Relaxed structures: RbKAu2

Films of RbKAu2 were cut with (010) or (110) faces. Each has the bulk's composition, and bare surfaces. Indices refer to the conventional cell of the ordered crystal (Amm2). The in-plane lattice was held at the bulk's, and all atoms relaxed.

RbKAu2 (Amm2), relaxed in PBEsol (Quantum ESPRESSO):
{"group": "Amm2", "cell": {"a": 4.772, "b": 4.665, "c": 11.849}, "sites": [["Au", "2a", 0, 0, 0.7059], ["Au", "2b", 0.5, 0, 0.5838], ["K", "2b", 0.5, 0, 0.2842], ["Rb", "2a", 0, 0, 0.9975]]}

The (010) surface of RbKAu2 (Amm2), 14.1 Å film, relaxed in r2SCAN (VASP):
24
Lattice="12.1432 0 0 0 4.8193 0 0 0 24.7137" pbc="T T F"
Rb 5.682 0 6.421
K 9.997 2.41 6.629
Au 1.094 2.41 6.725
Au 2.401 0 6.808
Au 8.602 0 8.508
Au 7.07 2.41 8.498
K 3.352 2.41 9.04
Rb 0.022 0 9.077
Rb 6.062 0 10.967
K 9.474 2.41 11.028
Au 2.558 0 11.424
Au 0.935 2.41 11.412
Au 8.63 0 13.29
Au 7.006 2.41 13.301
Rb 12.134 0 13.747
K 3.403 2.41 13.686
Rb 6.094 0 15.637
K 9.423 2.41 15.674
Au 2.53 0 16.206
Au 0.999 2.41 16.216
Au 8.473 0 17.905
Au 7.166 2.41 17.988
K 3.926 2.41 18.084
Rb 11.754 0 18.293

The (010) surface of RbKAu2 (Amm2), 14.1 Å film, relaxed in PBEsol (Quantum ESPRESSO):
24
Lattice="11.848 0 0 0 4.7724 0 0 0 24.7137" pbc="T T F"
Rb 5.539 0 6.445
K 9.741 2.386 6.616
Au 1.137 2.386 6.693
Au 2.264 0 6.772
Au 8.335 0 8.52
Au 6.943 2.386 8.529
K 3.322 2.386 9.032
Rb 11.83 0 9.071
Rb 5.913 0 11.008
K 9.257 2.386 11.047
Au 2.442 0 11.379
Au 0.984 2.386 11.361
Au 8.366 0 13.335
Au 6.908 2.386 13.353
Rb 11.837 0 13.706
K 3.333 2.386 13.667
Rb 5.906 0 15.642
K 9.246 2.386 15.682
Au 2.411 0 16.194
Au 1.019 2.386 16.185
Au 8.188 0 17.942
Au 7.061 2.386 18.021
K 3.817 2.386 18.098
Rb 11.463 0 18.269

The (110) surface of RbKAu2 (Amm2), 10.0 Å film, relaxed in r2SCAN (VASP):
24
Lattice="6.7222 0 0 0 12.1432 0 0 0 21.3661" pbc="T T F"
Rb 1.741 6.202 6.351
K 5.117 3.48 6.595
Au 1.72 2.758 6.697
Au 5.071 6.896 6.693
Rb 3.299 12.121 7.995
Au 6.666 0.91 8.082
Au 3.29 8.621 8.212
K 6.636 9.483 8.227
Au 4.947 2.511 9.82
K 1.587 3.414 9.893
Rb 4.916 6.034 9.945
Au 1.562 6.964 9.864
Rb 6.61 12.106 11.421
Au 3.242 0.892 11.502
Au 6.579 8.583 11.546
K 3.217 9.485 11.473
K 4.89 3.411 13.139
Au 1.514 2.55 13.154
Au 4.86 6.982 13.284
Rb 1.505 6.049 13.372
Au 6.455 0.825 14.673
Au 3.084 8.83 14.67
K 6.409 9.551 14.772
Rb 3.063 0.13 15.015

The (110) surface of RbKAu2 (Amm2), 10.0 Å film, relaxed in PBEsol (Quantum ESPRESSO):
24
Lattice="6.6738 0 0 0 11.848 0 0 0 21.3661" pbc="T T F"
Rb 1.694 6.043 6.386
K 5.044 3.396 6.601
Au 1.682 2.657 6.732
Au 5.007 6.756 6.729
Rb 3.271 11.803 8.017
Au 6.615 0.927 8.114
Au 3.261 8.37 8.234
K 6.58 9.282 8.24
Au 4.909 2.392 9.811
K 1.566 3.358 9.891
Rb 4.873 5.864 9.939
Au 1.545 6.857 9.865
Rb 6.57 11.788 11.427
Au 3.224 0.933 11.502
K 3.203 9.282 11.476
Au 6.534 8.316 11.555
Au 1.508 2.446 13.132
K 4.863 3.358 13.126
Rb 1.498 5.879 13.349
Au 4.828 6.851 13.252
Au 6.436 0.832 14.637
Au 3.087 8.581 14.634
K 6.399 9.32 14.765
Rb 3.075 0.119 14.98
